Relaxed structures: AlInN2

In AlInN2, every In atom was replaced by B, Sc or Ga. Each began in the structure of AlInN2, and the atoms and the lattice relaxed within its symmetry.

AlGaN2 (P3m1), held on the lattice of AlInN2, relaxed in PBE (Quantum ESPRESSO):
{"group": "P3m1", "cell": {"a": 3.335, "c": 5.494}, "sites": [["Al", "1c", "2/3", "1/3", 0.0011], ["Ga", "1a", 0, 0, 0.5009], ["N", "1a", 0, 0, 0.8879], ["N", "1c", "2/3", "1/3", 0.3702]]}
